Cd5Zn3S7Se (R3m)

This crystal was modelled from Cd5Hg3S7Se (R3m; itself made from CdS by substitution) by replacing Hg by Zn.

How was it computed?
The geometry is from PBE (VASP, 450 eV cutoff) under symmetry constraints. Single-point runs followed with LAK (VASP). Values from the machine-learned potential PET-MAD-S 1.6 follow a separate relaxation.

Computing times, on virtual CPUs of a shared server
Method | k-points | One run
PBE (VASP) | 7×7×7 | 2.8 min on 6 CPUs
LAK (VASP) | 7×7×7 | 23 min on 16 CPUs
PET-MAD-S 1.6 | n/a | under 1 s on 1 CPU
One run is the wall time to compute the 16-atom cell from scratch, at fixed geometry with those k-points, plus any analysis of its bands, orbitals and charges, which differs between methods.

The formation energy's elemental references include the S8 molecule.

What does the calculation predict?
Band gap (eV): PBE gives 1.07, LAK gives 1.91
Formation energy (eV/atom): PBE gives −0.666, PET-MAD-S 1.6 gives −0.863
Volume per atom (Å³): PBE gives 24.26, PET-MAD-S 1.6 gives 23.52
Bulk modulus (GPa): PET-MAD-S 1.6 gives 62

In PBE the gap is direct; the valence edge is mainly Se p and S p; the conduction edge is mainly S s, Cd s and Zn s.

What is known of its stability?
At 0 K, PET-MAD-S 1.6 finds no imaginary vibration in a supercell of 64 atoms.

Where are the atoms?
The crystal is trigonal (R3m). Its primitive cell in fractional coordinates:
a, b, c = 4.084, 4.084, 26.975 Å; α, β, γ = 90°, 94.34°, 120°
S 0.0634 0.0317 0.095
S 0.5652 0.7826 0.3478
S 0.3189 0.1595 0.4784
S 0.0611 0.5306 0.5917
S 0.8029 0.9014 0.7043
S 0.5562 0.2781 0.8343
S 0.3098 0.6549 0.9647
Se 0.8199 0.41 0.2299
Cd 0 0 0
Cd 0.7537 0.3769 0.1306
Cd 0.2553 0.1277 0.383
Cd 0.4929 0.2464 0.7393
Cd 0.2464 0.6232 0.8697
Zn 0.507 0.7535 0.2605
Zn 0.0027 0.5013 0.504
Zn 0.7446 0.8723 0.6169